TaMoCo5Cu (P4/mmm)

TaMoCo5Cu was derived from TaNbCo5Ni (P4/mmm; itself made from NbCo3 by substitution) by replacing Nb by Mo, then replacing Ni by Cu.

Our DFT code relaxed the cell in r2SCAN, with our DFT code's soft PAW datasets, plane waves to 500 eV, Gaussian smearing of 0.1 eV. A copy was also relaxed with PBEsol (our DFT code) and the machine-learned potential MACE-MPA-0.

Computing times, on virtual CPUs of a shared AMD EPYC server
Method | k-points | One run
r2SCAN (our DFT code) | 11×11×6 | 3 min on 1 CPU
r2SCAN (VASP) | 11×11×6 | not given
PBEsol (our DFT code) | 11×11×6 | 1.8 min on 1 CPU
r2SCAN+SOC (VASP) | 11×11×6 | not given
r2SCAN+rVV10 (our DFT code) | 11×11×6 | 2 min on 1 CPU
MGGAC (VASP) | 11×11×6 | not given
MACE-MPA-0 | n/a | under 1 s on 1 CPU
PBEsol+DMFT (w2dynamics) | 12×12×6 | not given
One run is the wall time to compute the 8-atom cell from scratch, at fixed geometry with those k-points, plus any analysis of its bands, orbitals and charges, which differs between methods. DMFT's k-points and times are for primitive cells, which can have fewer atoms, and one run covers its bands and all the iterations of its loop.

r2SCAN tends to overstate a metal's moments. The density of states is a broadened average over interpolated bands, and can be 20% or more from the value at the Fermi level itself. The spins were started parallel, and another order may lie lower.

data_TaMoCo5Cu
_symmetry_space_group_name_H-M 'P4/mmm'
_symmetry_Int_Tables_number 123
_cell_length_a 3.669
_cell_length_b 3.669
_cell_length_c 6.938
_cell_angle_alpha 90
_cell_angle_beta 90
_cell_angle_gamma 90
loop_
_atom_site_label
_atom_site_fract_x
_atom_site_fract_y
_atom_site_fract_z
Co1 0.5 0.5 0
Co2 0 0.5 0.2449
Cu1 0.5 0.5 0.5
Mo1 0 0 0
Ta1 0 0 0.5

At 0 K, PBEsol finds no imaginary vibration at the zone centre. In r2SCAN it is unstable against its elements.

Property | Method and value
Formation energy (eV/atom) | r2SCAN gives 0.089, PBEsol gives −0.096, MACE-MPA-0 gives −0.045
Spin moment per atom (μB) | r2SCAN gives 0.12, PBEsol gives 0.04
Volume per atom (Å³) | r2SCAN gives 11.67, PBEsol gives 11.52, MACE-MPA-0 gives 12.02
Bulk modulus (GPa) | PBEsol gives 266, MACE-MPA-0 gives 228
Density of states at E_F (states/eV per atom) | r2SCAN gives 0.32, PBEsol gives 0.57

It has no band gap in r2SCAN, and the states at the Fermi level are mainly Co d. The hybrid HSE06 in our DFT code has no result, as its electronic state failed the program's own checks. The hybrid HSEsol in our DFT code has no result, as its electronic state failed the program's own checks. Dynamical mean-field theory (PBEsol+DMFT in w2dynamics; U = 7.3 eV and J = 0.88 eV on Co d; U = 3.2 eV and J = 0.53 eV on Mo d) describes the paramagnet at 600 K. Such results depend on U and J. The paramagnet is a Fermi liquid. It has a mass enhancement of 1.5 and no large unscreened d moment.